Relaxed structures: HfRu2P2

In HfRu2P2, every P atom was replaced by As or Sb. Each began in the structure of HfRu2P2, and the atoms and the lattice relaxed within its symmetry.

HfRu2P2 (I4/mmm), relaxed in MS-PBEl (VASP):
{"group": "I4/mmm", "cell": {"a": 3.957, "c": 9.185}, "sites": [["Hf", "2a", 0, 0, 0], ["P", "4e", 0, 0, 0.3823], ["Ru", "4d", 0, 0.5, 0.25]]}

HfRu2P2 (I4/mmm), relaxed in WC (SIESTA):
{"group": "I4/mmm", "cell": {"a": 3.954, "c": 9.275}, "sites": [["Hf", "2a", 0, 0, 0], ["P", "4e", 0, 0, 0.3823], ["Ru", "4d", 0, 0.5, 0.25]]}

HfRu2As2 (I4/mmm), unstable to distortion according to a learned potential, relaxed in PBEsol (VASP):
{"group": "I4/mmm", "cell": {"a": 4.073, "c": 9.714}, "sites": [["As", "4e", 0, 0, 0.3781], ["Hf", "2a", 0, 0, 0], ["Ru", "4d", 0, 0.5, 0.25]]}

HfRu2As2 (I4/mmm), unstable to distortion according to a learned potential, relaxed in LDA (our DFT code):
{"group": "I4/mmm", "cell": {"a": 4.044, "c": 9.648}, "sites": [["As", "4e", 0, 0, 0.3783], ["Hf", "2a", 0, 0, 0], ["Ru", "4d", 0, 0.5, 0.25]]}

HfRu2As2 (I4/mmm), unstable to distortion according to a learned potential, relaxed in MS-PBEl (VASP):
{"group": "I4/mmm", "cell": {"a": 4.091, "c": 9.701}, "sites": [["As", "4e", 0, 0, 0.3778], ["Hf", "2a", 0, 0, 0], ["Ru", "4d", 0, 0.5, 0.25]]}

HfRu2As2 (I4/mmm), unstable to distortion according to a learned potential, relaxed in HSE06 (our DFT code):
{"group": "I4/mmm", "cell": {"a": 4.08, "c": 9.673}, "sites": [["As", "4e", 0, 0, 0.3776], ["Hf", "2a", 0, 0, 0], ["Ru", "4d", 0, 0.5, 0.25]]}

HfRu2Sb2 (I4/mmm), unstable to distortion according to a learned potential, relaxed in PBEsol (VASP):
{"group": "I4/mmm", "cell": {"a": 4.261, "c": 10.71}, "sites": [["Hf", "2a", 0, 0, 0], ["Ru", "4d", 0, 0.5, 0.25], ["Sb", "4e", 0, 0, 0.3751]]}

HfRu2Sb2 (I4/mmm), unstable to distortion according to a learned potential, relaxed in LDA (our DFT code):
{"group": "I4/mmm", "cell": {"a": 4.228, "c": 10.653}, "sites": [["Hf", "2a", 0, 0, 0], ["Ru", "4d", 0, 0.5, 0.25], ["Sb", "4e", 0, 0, 0.3756]]}

HfRu2Sb2 (I4/mmm), unstable to distortion according to a learned potential, relaxed in MS-PBEl (VASP):
{"group": "I4/mmm", "cell": {"a": 4.282, "c": 10.711}, "sites": [["Hf", "2a", 0, 0, 0], ["Ru", "4d", 0, 0.5, 0.25], ["Sb", "4e", 0, 0, 0.3747]]}

HfRu2Sb2 (I4/mmm), unstable to distortion according to a learned potential, relaxed in HSE06 (our DFT code):
{"group": "I4/mmm", "cell": {"a": 4.274, "c": 10.65}, "sites": [["Hf", "2a", 0, 0, 0], ["Ru", "4d", 0, 0.5, 0.25], ["Sb", "4e", 0, 0, 0.3745]]}

HfRu2Sb2 (I4/mmm), unstable to distortion according to a learned potential, relaxed in WC (SIESTA):
{"group": "I4/mmm", "cell": {"a": 4.302, "c": 10.768}, "sites": [["Hf", "2a", 0, 0, 0], ["Ru", "4d", 0, 0.5, 0.25], ["Sb", "4e", 0, 0, 0.3758]]}

HfRu2As2 (I4/mmm), held on the lattice of HfRu2P2, relaxed in r2SCAN (our DFT code):
{"group": "I4/mmm", "cell": {"a": 3.955, "c": 9.244}, "sites": [["As", "4e", 0, 0, 0.38], ["Hf", "2a", 0, 0, 0], ["Ru", "4d", 0, 0.5, 0.25]]}

HfRu2As2 (I4/mmm), held on the lattice of HfRu2P2, relaxed in PBEsol (VASP):
{"group": "I4/mmm", "cell": {"a": 3.934, "c": 9.215}, "sites": [["As", "4e", 0, 0, 0.38], ["Hf", "2a", 0, 0, 0], ["Ru", "4d", 0, 0.5, 0.25]]}

HfRu2As2 (I4/mmm), held on the lattice of HfRu2P2, relaxed in LDA (our DFT code):
{"group": "I4/mmm", "cell": {"a": 3.911, "c": 9.173}, "sites": [["As", "4e", 0, 0, 0.3803], ["Hf", "2a", 0, 0, 0], ["Ru", "4d", 0, 0.5, 0.25]]}

HfRu2As2 (I4/mmm), held on the lattice of HfRu2P2, relaxed in MS-PBEl (VASP):
{"group": "I4/mmm", "cell": {"a": 3.957, "c": 9.185}, "sites": [["As", "4e", 0, 0, 0.3795], ["Hf", "2a", 0, 0, 0], ["Ru", "4d", 0, 0.5, 0.25]]}

HfRu2As2 (I4/mmm), held on the lattice of HfRu2P2, relaxed in HSE06 (our DFT code):
{"group": "I4/mmm", "cell": {"a": 3.943, "c": 9.195}, "sites": [["As", "4e", 0, 0, 0.3794], ["Hf", "2a", 0, 0, 0], ["Ru", "4d", 0, 0.5, 0.25]]}
